Relaxed structures: KMgAs

In KMgAs, a fraction x of the As atoms was replaced by Sb. Every composition used one cell of 12 atoms with 4 of these sites, and the atoms and the lattice relaxed.

K4Mg4SbAs3 (I4mm), relaxed in LDA (SIESTA):
{"group": "I4mm", "cell": {"a": 6.418, "c": 15.417}, "sites": [["As", "2a", 0, 0, 0.1547], ["As", "4b", 0, 0.5, 0.3495], ["K", "2a", 0, 0, 0.423], ["K", "2a", 0, 0, 0.9296], ["K", "4b", 0, 0.5, 0.0701], ["Mg", "8c", 0.2456, 0.2456, 0.2526], ["Sb", "2a", 0, 0, 0.6434]]}

K2Mg2SbAs (Imma), relaxed in r2SCAN (VASP):
{"group": "Imma", "cell": {"a": 6.612, "b": 6.658, "c": 16.087}, "sites": [["As", "4e", 0, 0.25, 0.3406], ["K", "4e", 0, 0.25, 0.0753], ["K", "4e", 0, 0.25, 0.5705], ["Mg", "8g", 0.25, 0.0115, 0.25], ["Sb", "4e", 0, 0.25, 0.8526]]}

K2Mg2SbAs (Imma), relaxed in LDA (SIESTA):
{"group": "Imma", "cell": {"a": 6.488, "b": 6.532, "c": 15.679}, "sites": [["As", "4e", 0, 0.25, 0.1545], ["K", "4e", 0, 0.25, 0.4238], ["K", "4e", 0, 0.25, 0.9305], ["Mg", "8g", 0.25, 0.0097, 0.25], ["Sb", "4e", 0, 0.25, 0.6434]]}

K4Mg4Sb3As (I4mm), relaxed in LDA (SIESTA):
{"group": "I4mm", "cell": {"a": 6.587, "c": 15.921}, "sites": [["As", "2a", 0, 0, 0.8461], ["K", "2a", 0, 0, 0.0692], ["K", "2a", 0, 0, 0.5753], ["K", "4b", 0, 0.5, 0.4252], ["Mg", "8c", 0.2447, 0.2447, 0.7525], ["Sb", "2a", 0, 0, 0.3567], ["Sb", "4b", 0, 0.5, 0.1463]]}

KMgSb (P4/nmm), relaxed in LDA (SIESTA):
{"group": "P4/nmm", "origin": 2, "cell": {"a": 4.713, "c": 8.073}, "sites": [["K", "2c", 0.25, 0.25, 0.3514], ["Mg", "2a", 0.25, 0.75, 0], ["Sb", "2c", 0.25, 0.25, 0.7919]]}
